Relaxed structures: Ni2SbTe2

One point defect at a time was put into Ni2SbTe2: Te vacancy; H interstitial. The perfect cell has 30 atoms. Its lattice was held, and the atoms relaxed.

Ni2SbTe2 (P63/mmc), relaxed in rev-vdW-DF2 (VASP):
{"group": "P6_3/mmc", "cell": {"a": 3.92, "c": 15.681}, "sites": [["Ni", "4e", 0, 0, 0.1657], ["Sb", "2d", "1/3", "2/3", 0.75], ["Te", "4f", "1/3", "2/3", 0.0875]]}

A neutral Te vacancy in Ni2SbTe2 (P63/mmc), 30-atom cell, relaxed in rev-vdW-DF2 (VASP):
{"group": "P31m", "cell": {"a": 6.789, "c": 15.681}, "sites": [["Ni", "3c", 0, 0.6561, 0.6687], ["Ni", "3c", 0, 0.6588, 0.8348], ["Ni", "3c", 0, 0.6635, 0.334], ["Ni", "3c", 0, 0.6673, 0.1657], ["Sb", "1a", 0, 0, 0.251], ["Sb", "2b", "1/3", "2/3", 0.2498], ["Sb", "3c", 0, 0.3245, 0.7471], ["Te", "1a", 0, 0, 0.91], ["Te", "2b", "1/3", "2/3", 0.5864], ["Te", "2b", "1/3", "2/3", 0.9139], ["Te", "3c", 0, 0.3307, 0.4127], ["Te", "3c", 0, 0.3332, 0.0873]]}

A neutral H interstitial in Ni2SbTe2 (P63/mmc), 30-atom cell, relaxed in rev-vdW-DF2 (VASP):
31
Lattice="0 6.7893 0 -5.8797 -3.3946 0 0 0 15.6815" pbc="T T T"
Te -5.876 1.067 1.296
Te -1.963 1.067 1.296
Te -3.92 4.454 1.296
Ni -3.92 -0.068 2.516
Ni -1.958 3.33 2.514
Ni -0.002 6.725 2.514
Sb -3.92 2.2 3.84
Sb 0 2.2 3.84
Sb -1.96 5.595 3.84
Ni -3.92 -0.062 5.161
Ni -1.96 3.334 5.158
Ni 0 6.728 5.158
Te -1.96 1.07 6.383
Te -3.92 4.465 6.384
Te 0 4.465 6.383
Te -5.875 -1.174 9.115
Te -3.92 2.205 9.111
Te -1.964 5.615 9.115
Ni -5.878 3.347 10.329
Ni -1.962 3.347 10.329
Ni -3.92 -0.046 10.372
Sb -5.878 1.086 11.643
Sb -1.961 1.086 11.643
Sb -3.92 4.476 11.641
Ni -3.92 -0.064 13.045
Ni -5.867 3.361 12.958
Ni -1.972 3.361 12.958
Te -0.112 2.17 14.232
Te -3.92 2.261 14.205
Te -1.847 5.565 14.232
H -3.92 -0.56 14.478
